Relaxed structures from a DFT study of Cd on C's site in C (Fd-3m)

They can include metastable forms and reference structures, such as a clean host or a free molecule. Learned potentials proposed many of the starting structures, and made any amorphous part.

A periodic cell (C127Cd, charge +2, net moment 2 μB), relaxed in HSE06:
128
Lattice="7.1195 -7.1195 0 7.1195 0 7.1195 0 -7.1195 7.1195" pbc="T T T"
C 4.862 -3.975 1.341
C 3.147 -2.256 1.341
C 6.449 -5.584 1.534
C 1.562 -0.676 1.565
C 3.992 -4.893 2.226
C 2.227 -3.127 2.228
C 7.58 -8.498 2.267
C 5.748 -6.666 2.257
C 6.68 -7.564 3.127
C 4.862 -5.778 3.143
C 8.455 -5.793 3.127
C 3.114 -4.006 3.111
C 6.654 -3.982 3.136
C 1.338 -2.257 3.145
C 4.894 -2.225 3.112
C 3.147 -0.452 3.145
C 7.565 -10.235 4.002
C 5.782 -8.457 4.006
C 9.347 -8.46 4.016
C 4.005 -6.678 4
C 7.564 -6.677 4.012
C 2.228 -4.89 3.99
C 5.779 -4.894 4.014
C 4.004 -3.115 4.002
C 6.677 -9.344 4.893
C 4.897 -7.564 4.893
C 8.456 -7.566 4.899
C 3.147 -5.778 4.86
C 6.675 -5.785 4.898
C 10.232 -5.786 4.894
C 1.338 -3.973 4.86
C 4.894 -4.005 4.893
C 8.454 -4.007 4.894
C 3.114 -2.224 4.894
C 6.654 -2.248 4.869
C 4.862 -0.453 4.862
C 7.58 -11.971 5.738
C 2.27 -6.661 5.74
C 5.783 -10.232 5.781
C 9.347 -10.222 5.777
C 4.008 -8.455 5.781
C 7.562 -8.454 5.784
C 11.111 -8.457 5.779
C 5.786 -6.676 5.784
C 9.341 -6.674 5.784
C 4.017 -4.891 5.778
C 7.563 -4.896 5.784
C 5.779 -3.126 5.782
C 1.562 -5.554 6.44
C 6.449 -0.646 6.471
C 6.68 -11.112 6.673
C 4.897 -9.344 6.673
C 8.456 -9.339 6.671
C 3.132 -7.561 6.675
C 6.676 -7.564 6.673
C 10.226 -7.566 6.672
C 4.902 -5.784 6.671
C 8.453 -5.786 6.673
C 11.995 -5.789 6.676
C 3.147 -3.974 6.664
C 6.675 -4.01 6.673
C 10.232 -4.006 6.673
C 4.862 -2.255 6.664
C 8.454 -2.238 6.681
C 9.388 -11.974 7.55
Cd 7.605 -13.794 7.562
C 5.748 -11.981 7.57
C 4.005 -10.237 7.559
C 7.563 -10.225 7.56
C 11.124 -10.232 7.566
C 2.269 -8.495 7.575
C 5.786 -8.454 7.56
C 9.34 -8.453 7.563
C 12.867 -8.488 7.554
C 4.017 -6.675 7.562
C 7.562 -6.675 7.562
C 11.111 -6.675 7.562
C 5.786 -4.896 7.564
C 9.34 -4.896 7.561
C 7.563 -3.124 7.564
C 8.454 -11.111 8.443
C 11.995 -7.561 8.449
C 3.131 -5.789 8.449
C 6.675 -9.34 8.452
C 10.232 -9.344 8.451
C 4.903 -7.566 8.453
C 8.453 -7.564 8.451
C 6.676 -5.785 8.452
C 10.226 -5.784 8.453
C 4.897 -4.006 8.452
C 8.456 -4.011 8.454
C 6.68 -2.238 8.451
C 11.127 -12.014 9.343
C 5.779 -10.224 9.343
C 9.344 -10.233 9.343
C 12.903 -10.237 9.344
C 4.017 -8.458 9.347
C 7.563 -8.453 9.34
C 11.118 -8.455 9.343
C 5.785 -6.673 9.341
C 9.34 -6.676 9.34
C 7.563 -4.896 9.341
C 9.389 -13.808 9.385
C 7.566 -11.998 9.359
C 10.235 -11.125 10.231
C 8.454 -9.343 10.23
C 12.015 -9.344 10.231
C 6.675 -7.564 10.226
C 10.232 -7.564 10.231
C 4.897 -5.785 10.232
C 8.456 -5.783 10.226
C 6.677 -4.005 10.231
C 11.124 -13.791 11.124
C 9.344 -12.014 11.124
C 12.902 -12.012 11.119
C 7.572 -10.235 11.122
C 11.124 -10.234 11.122
C 5.778 -8.455 11.11
C 9.344 -8.456 11.12
C 7.564 -6.673 11.112
C 12.014 -11.125 12.013
C 10.235 -9.344 12.013
C 8.455 -7.556 11.998
C 6.68 -5.786 11.998
C 12.867 -13.803 12.867
C 11.118 -12.014 12.901
C 9.343 -10.236 12.901
C 7.565 -8.471 12.885

A periodic cell (C127Cd, net moment 2 μB), relaxed in HSE06:
128
Lattice="7.1195 -7.1195 0 7.1195 0 7.1195 0 -7.1195 7.1195" pbc="T T T"
C 4.871 -3.978 1.331
C 3.144 -2.255 1.332
C 6.464 -5.582 1.54
C 1.52 -0.668 1.56
C 3.997 -4.893 2.225
C 2.227 -3.127 2.228
C 7.589 -8.51 2.28
C 5.75 -6.662 2.261
C 6.68 -7.569 3.127
C 4.87 -5.788 3.14
C 8.455 -5.792 3.125
C 3.116 -4.007 3.11
C 6.676 -3.979 3.14
C 1.33 -2.262 3.15
C 4.898 -2.224 3.111
C 3.145 -0.444 3.144
C 7.567 -10.235 4.002
C 5.782 -8.455 4.008
C 9.347 -8.46 4.016
C 4.006 -6.673 4
C 7.563 -6.677 4.011
C 2.228 -4.89 3.989
C 5.782 -4.893 4.013
C 4.005 -3.115 4.002
C 6.676 -9.344 4.894
C 4.895 -7.564 4.895
C 8.456 -7.566 4.899
C 3.145 -5.786 4.861
C 6.675 -5.786 4.898
C 10.235 -5.786 4.894
C 1.331 -3.968 4.855
C 4.898 -4.006 4.894
C 8.456 -4.007 4.895
C 6.676 -2.252 4.865
C 3.116 -2.223 4.895
C 4.87 -0.442 4.864
C 7.589 -11.959 5.725
C 2.26 -6.643 5.735
C 5.783 -10.23 5.782
C 9.347 -10.222 5.777
C 4.001 -8.452 5.785
C 7.563 -8.453 5.785
C 11.116 -8.456 5.78
C 5.783 -6.675 5.785
C 9.343 -6.675 5.785
C 4.014 -4.891 5.778
C 7.564 -4.897 5.785
C 5.782 -3.125 5.78
C 1.52 -5.562 6.444
C 6.464 -0.649 6.465
C 6.681 -11.112 6.668
C 4.894 -9.342 6.673
C 8.456 -9.339 6.671
C 3.117 -7.559 6.678
C 6.675 -7.564 6.673
C 10.232 -7.565 6.673
C 4.897 -5.784 6.672
C 8.456 -5.786 6.673
C 12.008 -5.787 6.674
C 3.144 -3.975 6.673
C 6.675 -4.01 6.673
C 10.235 -4.007 6.673
C 4.87 -2.252 6.674
C 8.454 -2.235 6.68
C 9.379 -11.971 7.531
C 12.871 -8.49 7.55
Cd 7.603 -13.794 7.562
C 5.751 -11.979 7.575
C 4.006 -10.237 7.563
C 7.563 -10.227 7.56
C 11.125 -10.232 7.561
C 2.259 -8.498 7.593
C 5.784 -8.453 7.562
C 9.343 -8.453 7.562
C 4.005 -6.675 7.562
C 7.563 -6.675 7.562
C 11.12 -6.675 7.562
C 5.784 -4.897 7.562
C 9.343 -4.897 7.562
C 7.563 -3.122 7.564
C 8.454 -11.114 8.445
C 3.117 -5.791 8.447
C 6.675 -9.34 8.451
C 10.235 -9.343 8.451
C 4.897 -7.565 8.452
C 8.455 -7.564 8.451
C 12.008 -7.562 8.45
C 6.675 -5.786 8.451
C 10.232 -5.785 8.452
C 4.894 -4.008 8.452
C 8.456 -4.01 8.453
C 6.681 -2.237 8.457
C 11.12 -12.017 9.339
C 5.782 -10.225 9.344
C 9.343 -10.232 9.34
C 12.902 -10.239 9.342
C 4.014 -8.458 9.346
C 7.564 -8.453 9.339
C 11.122 -8.455 9.342
C 5.783 -6.675 9.339
C 9.343 -6.675 9.34
C 7.563 -4.897 9.34
C 9.38 -13.826 9.389
C 7.553 -11.98 9.378
C 10.233 -11.126 10.231
C 8.456 -9.343 10.23
C 12.016 -9.345 10.232
C 6.675 -7.564 10.226
C 10.235 -7.564 10.23
C 4.894 -5.785 10.229
C 8.456 -5.783 10.226
C 6.676 -4.006 10.231
C 11.125 -13.796 11.124
C 9.343 -12.016 11.125
C 12.902 -12.014 11.117
C 7.567 -10.235 11.122
C 11.122 -10.235 11.122
C 5.782 -8.456 11.111
C 9.343 -8.453 11.119
C 7.564 -6.673 11.113
C 12.016 -11.124 12.012
C 10.233 -9.343 12.013
C 8.455 -7.558 12
C 6.68 -5.78 11.998
C 12.87 -13.807 12.863
C 11.122 -12.015 12.902
C 9.343 -10.237 12.904
C 7.553 -8.489 12.866

A periodic cell (C127Cd, charge -1, net moment 1 μB), relaxed in HSE06:
128
Lattice="7.1195 -7.1195 0 7.1195 0 7.1195 0 -7.1195 7.1195" pbc="T T T"
C 4.864 -3.977 1.324
C 3.147 -2.254 1.326
C 6.446 -5.598 1.523
C 1.541 -0.653 1.547
C 3.992 -4.892 2.224
C 2.227 -3.123 2.226
C 7.598 -8.496 2.268
C 5.735 -6.655 2.262
C 6.679 -7.564 3.118
C 4.863 -5.792 3.141
C 8.455 -5.794 3.115
C 3.113 -4.006 3.109
C 6.675 -3.984 3.133
C 1.327 -2.255 3.144
C 4.898 -2.223 3.11
C 3.148 -0.437 3.143
C 7.57 -10.233 4.002
C 5.785 -8.453 4.003
C 9.346 -8.457 4.012
C 4.004 -6.672 3.999
C 7.563 -6.675 4.005
C 2.227 -4.89 3.991
C 5.779 -4.894 4.01
C 4.003 -3.114 4.002
C 6.676 -9.344 4.892
C 4.896 -7.564 4.892
C 8.454 -7.565 4.895
C 3.149 -5.79 4.86
C 6.675 -5.785 4.895
C 10.232 -5.784 4.891
C 1.328 -3.973 4.86
C 4.898 -4.005 4.893
C 8.453 -4.004 4.893
C 3.112 -2.222 4.894
C 6.675 -2.244 4.871
C 4.863 -0.435 4.863
C 7.598 -11.97 5.736
C 2.272 -6.637 5.736
C 5.785 -10.233 5.782
C 9.346 -10.224 5.778
C 4.005 -8.451 5.784
C 7.563 -8.453 5.782
C 11.111 -8.456 5.779
C 5.785 -6.674 5.783
C 9.34 -6.673 5.782
C 4.016 -4.89 5.778
C 7.562 -4.894 5.783
C 5.779 -3.121 5.782
C 1.541 -5.575 6.456
C 6.447 -0.629 6.481
C 6.68 -11.121 6.671
C 4.896 -9.344 6.671
C 8.454 -9.341 6.671
C 3.124 -7.56 6.675
C 6.675 -7.564 6.672
C 10.228 -7.564 6.671
C 4.9 -5.783 6.671
C 8.453 -5.784 6.671
C 11.999 -5.784 6.671
C 3.148 -3.974 6.677
C 6.675 -4.005 6.673
C 10.231 -4.002 6.672
C 4.864 -2.251 6.679
C 8.454 -2.225 6.682
C 9.391 -11.971 7.525
C 12.856 -8.49 7.543
Cd 7.593 -13.793 7.561
C 5.737 -11.977 7.58
C 4.004 -10.236 7.564
C 7.562 -10.233 7.56
C 11.124 -10.231 7.559
C 2.271 -8.496 7.598
C 5.785 -8.453 7.561
C 9.339 -8.453 7.562
C 4.009 -6.673 7.562
C 7.562 -6.673 7.561
C 11.113 -6.673 7.561
C 5.785 -4.894 7.562
C 9.339 -4.894 7.561
C 7.562 -3.115 7.564
C 8.454 -11.123 8.441
C 3.124 -5.787 8.448
C 6.675 -9.342 8.45
C 10.231 -9.345 8.451
C 4.9 -7.564 8.452
C 8.453 -7.564 8.451
C 11.999 -7.563 8.451
C 6.675 -5.783 8.452
C 10.227 -5.783 8.451
C 4.896 -4.003 8.452
C 8.454 -4.006 8.453
C 6.68 -2.227 8.452
C 11.125 -12.015 9.339
C 5.78 -10.226 9.341
C 9.339 -10.236 9.339
C 12.905 -10.233 9.34
C 4.016 -8.457 9.345
C 7.562 -8.453 9.341
C 11.116 -8.454 9.342
C 5.784 -6.673 9.341
C 9.339 -6.674 9.341
C 7.562 -4.894 9.341
C 9.392 -13.829 9.387
C 7.543 -11.992 9.365
C 10.233 -11.126 10.229
C 8.454 -9.343 10.23
C 12.014 -9.343 10.231
C 6.675 -7.562 10.229
C 10.231 -7.564 10.232
C 4.896 -5.783 10.232
C 8.454 -5.782 10.228
C 6.676 -4.002 10.232
C 11.124 -13.796 11.124
C 9.339 -12.015 11.12
C 12.905 -12.013 11.12
C 7.562 -10.233 11.121
C 11.121 -10.233 11.121
C 5.779 -8.453 11.113
C 9.339 -8.451 11.122
C 7.562 -6.671 11.118
C 12.014 -11.124 12.011
C 10.232 -9.341 12.013
C 8.455 -7.553 12.008
C 6.679 -5.782 12.006
C 12.855 -13.811 12.862
C 11.116 -12.013 12.901
C 9.338 -10.231 12.904
C 7.544 -8.474 12.878

A periodic cell (C127Cd, charge -2), relaxed in HSE06:
128
Lattice="7.1195 -7.1195 0 7.1195 0 7.1195 0 -7.1195 7.1195" pbc="T T T"
C 4.866 -3.976 1.322
C 3.144 -2.254 1.322
C 6.47 -5.582 1.537
C 1.541 -0.653 1.541
C 3.994 -4.892 2.225
C 2.226 -3.124 2.225
C 7.597 -8.493 2.261
C 5.745 -6.642 2.261
C 6.679 -7.561 3.115
C 4.866 -5.796 3.142
C 8.453 -5.787 3.117
C 3.113 -4.008 3.11
C 6.686 -3.976 3.142
C 1.325 -2.254 3.141
C 4.898 -2.222 3.11
C 3.144 -0.435 3.141
C 7.571 -10.235 4.002
C 5.788 -8.452 4.003
C 9.346 -8.457 4.011
C 4.004 -6.67 4.002
C 7.564 -6.674 4.005
C 2.226 -4.892 3.994
C 5.781 -4.892 4.011
C 4.003 -3.115 4.002
C 6.677 -9.345 4.892
C 4.896 -7.565 4.892
C 8.455 -7.564 4.895
C 3.144 -5.795 4.864
C 6.675 -5.785 4.895
C 10.236 -5.785 4.893
C 1.326 -3.976 4.864
C 4.898 -4.008 4.895
C 8.457 -4.005 4.892
C 6.686 -2.255 4.863
C 3.113 -2.222 4.895
C 4.866 -0.434 4.863
C 7.597 -11.976 5.744
C 2.264 -6.64 5.742
C 5.788 -10.235 5.785
C 9.346 -10.226 5.779
C 4.005 -8.451 5.785
C 7.564 -8.454 5.783
C 11.114 -8.457 5.78
C 5.785 -6.675 5.783
C 9.343 -6.675 5.783
C 4.012 -4.892 5.779
C 7.564 -4.896 5.783
C 5.78 -3.124 5.78
C 1.541 -5.577 6.464
C 6.47 -0.648 6.468
C 6.679 -11.122 6.676
C 4.896 -9.345 6.672
C 8.455 -9.342 6.672
C 3.12 -7.562 6.675
C 6.675 -7.565 6.672
C 10.232 -7.565 6.672
C 4.898 -5.785 6.672
C 8.456 -5.785 6.672
C 12.013 -5.788 6.676
C 3.144 -3.976 6.683
C 6.675 -4.008 6.672
C 10.236 -4.005 6.672
C 4.866 -2.254 6.683
C 8.453 -2.229 6.675
C 9.384 -11.974 7.527
C 12.863 -8.494 7.529
Cd 7.573 -13.794 7.562
C 5.744 -11.975 7.595
C 4.004 -10.235 7.567
C 7.564 -10.233 7.563
C 11.123 -10.234 7.558
C 2.264 -8.495 7.597
C 5.785 -8.454 7.562
C 9.343 -8.454 7.562
C 4.006 -6.675 7.562
C 7.564 -6.675 7.562
C 11.122 -6.675 7.562
C 5.785 -4.896 7.562
C 9.343 -4.896 7.562
C 7.564 -3.117 7.562
C 8.453 -11.121 8.45
C 12.012 -7.562 8.449
C 3.12 -5.787 8.449
C 6.679 -2.228 8.448
C 6.675 -9.342 8.452
C 10.236 -9.344 8.452
C 4.899 -7.565 8.452
C 8.456 -7.565 8.452
C 6.675 -5.785 8.452
C 10.232 -5.785 8.452
C 4.896 -4.005 8.453
C 8.455 -4.008 8.452
C 11.124 -12.018 9.339
C 5.781 -10.225 9.345
C 9.342 -10.234 9.339
C 12.907 -10.235 9.339
C 4.012 -8.457 9.345
C 7.564 -8.454 9.341
C 11.124 -8.451 9.339
C 5.785 -6.675 9.341
C 9.343 -6.675 9.341
C 7.564 -4.896 9.341
C 9.383 -13.829 9.382
C 7.529 -11.973 9.384
C 10.235 -11.126 10.231
C 8.457 -9.344 10.232
C 12.017 -9.343 10.23
C 6.675 -7.565 10.229
C 10.236 -7.564 10.232
C 4.896 -5.785 10.232
C 8.455 -5.785 10.229
C 6.676 -4.005 10.232
C 11.123 -13.799 11.123
C 9.342 -12.018 11.122
C 12.907 -12.017 11.122
C 7.562 -10.235 11.122
C 11.124 -10.235 11.122
C 5.78 -8.457 11.113
C 9.342 -8.451 11.122
C 7.564 -6.675 11.12
C 12.017 -11.126 12.014
C 10.235 -9.343 12.013
C 8.453 -7.562 12.008
C 6.679 -5.789 12.009
C 12.864 -13.827 12.863
C 11.124 -12.017 12.905
C 9.342 -10.235 12.905
C 7.529 -8.496 12.86

A periodic cell (C127Cd, charge +4), relaxed in HSE06:
128
Lattice="7.1195 -7.1195 0 7.1195 0 7.1195 0 -7.1195 7.1195" pbc="T T T"
C 4.863 -3.965 1.362
C 3.152 -2.255 1.368
C 6.449 -5.543 1.575
C 1.58 -0.676 1.572
C 3.994 -4.886 2.233
C 2.23 -3.124 2.235
C 7.578 -8.48 2.257
C 5.758 -6.663 2.26
C 6.686 -7.555 3.137
C 8.454 -5.787 3.139
C 3.117 -4.001 3.119
C 4.898 -2.221 3.119
C 4.863 -5.76 3.154
C 6.649 -3.966 3.153
C 1.355 -2.256 3.154
C 3.151 -0.469 3.153
C 7.56 -10.231 4.008
C 5.787 -8.452 4.011
C 9.349 -8.456 4.021
C 4.005 -6.682 4.01
C 7.567 -6.671 4.021
C 2.229 -4.885 3.996
C 5.782 -4.888 4.024
C 4.007 -3.111 4.008
C 6.68 -9.337 4.901
C 4.902 -7.56 4.902
C 8.459 -7.561 4.907
C 3.152 -5.753 4.865
C 6.679 -5.781 4.907
C 10.235 -5.781 4.902
C 1.355 -3.966 4.863
C 4.898 -4.001 4.898
C 8.459 -4.005 4.902
C 6.649 -2.256 4.863
C 3.118 -2.221 4.898
C 4.863 -0.462 4.863
C 7.578 -11.981 5.759
C 5.786 -10.227 5.786
C 9.349 -10.217 5.783
C 4.012 -8.452 5.786
C 11.113 -8.455 5.784
C 7.566 -8.449 5.79
C 2.254 -6.67 5.765
C 5.79 -6.672 5.79
C 9.345 -6.67 5.791
C 4.022 -4.887 5.785
C 7.568 -4.893 5.791
C 5.782 -3.126 5.786
C 1.579 -5.546 6.446
C 6.449 -0.678 6.441
C 3.152 -3.967 6.649
C 6.686 -11.101 6.683
C 4.902 -9.337 6.679
C 8.459 -9.332 6.678
C 3.14 -7.555 6.683
C 6.68 -7.559 6.68
C 10.231 -7.56 6.678
C 4.908 -5.781 6.678
C 8.457 -5.783 6.68
C 12 -5.786 6.683
C 6.679 -4.009 6.678
C 10.235 -4.005 6.678
C 4.863 -2.257 6.655
C 8.454 -2.242 6.683
Cd 7.558 -13.79 7.569
C 5.759 -11.979 7.573
C 9.374 -11.987 7.57
C 4.005 -10.229 7.555
C 7.567 -10.218 7.568
C 11.124 -10.232 7.581
C 2.254 -8.473 7.566
C 12.879 -8.482 7.563
C 5.79 -8.448 7.567
C 9.345 -8.448 7.568
C 4.022 -6.671 7.568
C 7.567 -6.671 7.568
C 11.117 -6.67 7.568
C 5.79 -4.893 7.569
C 9.345 -4.893 7.568
C 7.568 -3.123 7.569
C 8.454 -11.099 8.453
C 6.679 -9.332 8.458
C 10.235 -9.337 8.458
C 4.908 -7.561 8.458
C 8.457 -7.559 8.456
C 12 -7.555 8.453
C 3.14 -5.786 8.453
C 6.68 -5.782 8.456
C 10.23 -5.78 8.458
C 4.902 -4.005 8.457
C 8.459 -4.01 8.458
C 6.686 -2.241 8.453
C 7.568 -8.448 9.345
C 5.79 -6.67 9.346
C 9.345 -6.671 9.345
C 7.566 -4.893 9.346
C 9.374 -13.79 9.371
C 7.569 -11.981 9.377
C 11.131 -12.008 9.35
C 5.782 -10.215 9.351
C 9.35 -10.227 9.35
C 12.905 -10.233 9.351
C 4.022 -8.454 9.352
C 11.125 -8.452 9.35
C 10.239 -11.121 10.238
C 8.459 -9.336 10.234
C 12.02 -9.34 10.238
C 6.679 -7.56 10.229
C 10.235 -7.56 10.234
C 4.902 -5.782 10.234
C 8.459 -5.78 10.229
C 6.68 -4.004 10.235
C 11.124 -13.779 11.126
C 9.35 -12.009 11.131
C 12.906 -12.008 11.125
C 7.584 -10.23 11.128
C 11.128 -10.23 11.128
C 5.782 -8.453 11.113
C 9.35 -8.452 11.124
C 7.568 -6.67 11.115
C 12.02 -11.121 12.018
C 10.239 -9.34 12.018
C 8.454 -7.555 11.997
C 6.686 -5.786 11.998
C 12.878 -13.797 12.876
C 11.125 -12.009 12.906
C 9.35 -10.234 12.905
C 7.569 -8.48 12.879

A periodic cell (C127Cd, charge +3, net moment 1 μB), relaxed in HSE06:
128
Lattice="7.1195 -7.1195 0 7.1195 0 7.1195 0 -7.1195 7.1195" pbc="T T T"
C 4.868 -3.97 1.357
C 3.147 -2.252 1.355
C 6.453 -5.556 1.563
C 1.551 -0.68 1.579
C 3.995 -4.887 2.231
C 2.229 -3.124 2.233
C 7.578 -8.496 2.275
C 5.762 -6.665 2.257
C 6.684 -7.559 3.138
C 4.867 -5.763 3.149
C 8.454 -5.787 3.139
C 3.117 -4 3.117
C 6.652 -3.97 3.148
C 4.895 -2.219 3.117
C 1.346 -2.257 3.155
C 3.147 -0.456 3.152
C 7.563 -10.229 4.008
C 5.784 -8.451 4.013
C 9.348 -8.455 4.023
C 4.008 -6.675 4.005
C 7.565 -6.671 4.022
C 2.229 -4.883 3.993
C 5.782 -4.887 4.022
C 4.006 -3.109 4.008
C 6.679 -9.338 4.9
C 4.898 -7.558 4.9
C 8.458 -7.56 4.907
C 3.147 -5.764 4.864
C 6.677 -5.779 4.907
C 10.236 -5.781 4.901
C 1.346 -3.962 4.86
C 4.895 -4 4.898
C 8.458 -4.003 4.901
C 3.116 -2.219 4.898
C 6.651 -2.25 4.867
C 4.867 -0.456 4.867
C 7.577 -11.962 5.74
C 5.783 -10.224 5.786
C 9.348 -10.214 5.782
C 11.114 -8.452 5.784
C 4.007 -8.449 5.787
C 7.564 -8.447 5.79
C 2.259 -6.658 5.75
C 5.786 -6.67 5.79
C 9.345 -6.668 5.791
C 4.017 -4.885 5.783
C 7.567 -4.891 5.79
C 5.782 -3.123 5.785
C 1.552 -5.539 6.435
C 6.454 -0.664 6.453
C 6.684 -11.099 6.677
C 4.897 -9.336 6.679
C 8.458 -9.33 6.676
C 3.129 -7.553 6.683
C 6.677 -7.558 6.679
C 10.23 -7.559 6.678
C 4.901 -5.778 6.676
C 8.456 -5.781 6.679
C 12.001 -5.785 6.682
C 3.146 -3.966 6.66
C 6.676 -4.008 6.678
C 10.235 -4.002 6.679
C 4.867 -2.25 6.659
C 8.455 -2.238 6.685
Cd 7.6 -13.791 7.568
C 5.764 -11.982 7.569
C 9.377 -11.973 7.559
C 4.008 -10.232 7.561
C 7.566 -10.216 7.566
C 11.128 -10.226 7.574
C 2.258 -8.484 7.576
C 12.884 -8.477 7.565
C 5.787 -8.447 7.566
C 9.344 -8.447 7.569
C 4.015 -6.669 7.568
C 7.565 -6.67 7.567
C 11.116 -6.669 7.568
C 5.786 -4.893 7.568
C 9.344 -4.892 7.566
C 7.565 -3.123 7.569
C 8.454 -11.099 8.45
C 6.677 -9.331 8.457
C 10.236 -9.336 8.456
C 4.902 -7.561 8.458
C 8.456 -7.558 8.456
C 12 -7.554 8.452
C 3.128 -5.786 8.452
C 6.678 -5.782 8.456
C 10.229 -5.779 8.458
C 4.898 -4.003 8.456
C 8.458 -4.008 8.459
C 6.684 -2.24 8.458
C 11.127 -12.01 9.347
C 5.783 -10.215 9.35
C 9.348 -10.226 9.348
C 12.903 -10.235 9.349
C 11.124 -8.451 9.35
C 7.567 -8.448 9.345
C 5.786 -6.669 9.344
C 9.344 -6.671 9.345
C 7.564 -4.892 9.344
C 9.378 -13.8 9.385
C 7.571 -11.984 9.373
C 4.017 -8.453 9.352
C 10.237 -11.12 10.236
C 8.458 -9.336 10.234
C 12.019 -9.339 10.237
C 6.676 -7.559 10.228
C 10.236 -7.558 10.235
C 4.898 -5.781 10.235
C 8.458 -5.778 10.228
C 6.679 -4.002 10.235
C 11.127 -13.784 11.13
C 9.348 -12.008 11.131
C 12.903 -12.007 11.122
C 7.579 -10.229 11.127
C 11.126 -10.229 11.127
C 5.781 -8.452 11.112
C 9.348 -8.45 11.124
C 7.566 -6.669 11.113
C 12.017 -11.119 12.017
C 10.237 -9.339 12.018
C 8.455 -7.552 11.997
C 6.684 -5.78 11.995
C 12.883 -13.793 12.877
C 11.123 -12.007 12.906
C 9.347 -10.232 12.906
C 7.571 -8.475 12.881

A periodic cell (C127Cd, charge +2), relaxed in HSE06:
128
Lattice="7.1195 -7.1195 0 7.1195 0 7.1195 0 -7.1195 7.1195" pbc="T T T"
C 4.875 -3.977 1.353
C 3.144 -2.251 1.354
C 6.471 -5.589 1.553
C 1.517 -0.681 1.604
C 4.001 -4.89 2.231
C 2.229 -3.125 2.236
C 7.583 -8.513 2.3
C 5.765 -6.667 2.264
C 6.683 -7.568 3.146
C 4.872 -5.772 3.149
C 8.459 -5.791 3.143
C 3.12 -4.002 3.115
C 6.66 -3.975 3.149
C 4.899 -2.221 3.117
C 1.341 -2.264 3.166
C 3.151 -0.45 3.16
C 7.564 -10.23 4.008
C 5.781 -8.453 4.018
C 9.351 -8.458 4.028
C 4.011 -6.675 4.003
C 7.566 -6.674 4.026
C 2.231 -4.884 3.989
C 5.785 -4.89 4.022
C 4.009 -3.111 4.008
C 6.678 -9.34 4.903
C 4.896 -7.56 4.904
C 8.459 -7.563 4.911
C 3.151 -5.772 4.857
C 6.677 -5.782 4.909
C 10.238 -5.782 4.904
C 1.341 -3.958 4.851
C 4.899 -4.001 4.9
C 8.459 -4.003 4.904
C 3.12 -2.22 4.901
C 6.66 -2.247 4.868
C 4.872 -0.45 4.868
C 7.583 -11.947 5.717
C 2.262 -6.642 5.732
C 5.782 -10.227 5.788
C 9.348 -10.216 5.78
C 11.121 -8.451 5.786
C 4 -8.448 5.791
C 7.564 -8.449 5.793
C 5.785 -6.672 5.793
C 9.346 -6.67 5.793
C 4.018 -4.887 5.781
C 7.567 -4.892 5.793
C 5.786 -3.12 5.786
C 1.517 -5.54 6.413
C 6.47 -0.633 6.464
C 6.687 -11.106 6.671
C 4.897 -9.338 6.679
C 8.459 -9.334 6.677
C 6.677 -7.56 6.681
C 10.235 -7.56 6.679
C 3.117 -7.55 6.684
C 4.899 -5.78 6.678
C 8.458 -5.782 6.681
C 12.008 -5.787 6.681
C 3.144 -3.971 6.663
C 6.678 -4.006 6.681
C 10.237 -4.003 6.681
C 4.875 -2.245 6.664
C 8.455 -2.233 6.688
C 9.37 -11.973 7.544
Cd 7.66 -13.791 7.568
C 5.775 -11.994 7.571
C 4.011 -10.235 7.564
C 7.565 -10.222 7.565
C 11.13 -10.226 7.572
C 2.251 -8.487 7.592
C 12.894 -8.466 7.566
C 5.785 -8.449 7.568
C 9.346 -8.449 7.568
C 4.007 -6.671 7.568
C 7.565 -6.671 7.568
C 11.122 -6.67 7.568
C 5.785 -4.893 7.568
C 9.346 -4.893 7.568
C 7.566 -3.12 7.572
C 8.455 -11.108 8.448
C 6.678 -9.335 8.456
C 10.237 -9.338 8.456
C 4.899 -7.561 8.458
C 8.458 -7.56 8.455
C 12.008 -7.555 8.455
C 3.117 -5.792 8.453
C 6.677 -5.781 8.456
C 10.235 -5.781 8.457
C 4.897 -4.004 8.457
C 8.459 -4.007 8.46
C 6.687 -2.236 8.465
C 11.12 -12.012 9.345
C 9.347 -10.229 9.346
C 12.902 -10.234 9.348
C 11.126 -8.452 9.348
C 7.567 -8.449 9.343
C 5.785 -6.67 9.343
C 9.346 -6.671 9.343
C 7.564 -4.892 9.343
C 9.382 -13.819 9.405
C 7.571 -11.991 9.377
C 5.786 -10.221 9.35
C 4.018 -8.454 9.355
C 10.235 -11.122 10.237
C 8.459 -9.338 10.232
C 12.017 -9.341 10.239
C 6.677 -7.559 10.227
C 10.238 -7.559 10.232
C 4.896 -5.781 10.232
C 8.46 -5.778 10.226
C 6.678 -4.001 10.233
C 11.131 -13.786 11.133
C 9.348 -12.01 11.135
C 12.901 -12.007 11.118
C 7.58 -10.23 11.128
C 11.123 -10.23 11.128
C 5.785 -8.452 11.114
C 9.348 -8.45 11.121
C 7.566 -6.667 11.111
C 12.017 -11.12 12.017
C 10.235 -9.338 12.019
C 8.459 -7.551 11.993
C 6.683 -5.774 11.99
C 12.884 -13.793 12.872
C 11.126 -12.009 12.908
C 9.347 -10.231 12.909
C 7.571 -8.469 12.879
